Relaxed structures: SrHg

In SrHg, a fraction x of the Sr atoms was replaced by Ca. Every composition used one cell of 6 atoms with 3 of these sites, and the atoms and the lattice relaxed.

SrHg (R-3m), relaxed in PBEsol (VASP):
{"group": "R-3m", "cell": {"a": 5.545, "c": 6.793}, "sites": [["Hg", "3a", 0, 0, 0], ["Sr", "3b", 0, 0, 0.5]]}

CaHg (Pm-3m), relaxed in PBEsol (VASP):
{"group": "Pm-3m", "cell": {"a": 3.723}, "sites": [["Ca", "1b", 0.5, 0.5, 0.5], ["Hg", "1a", 0, 0, 0]]}
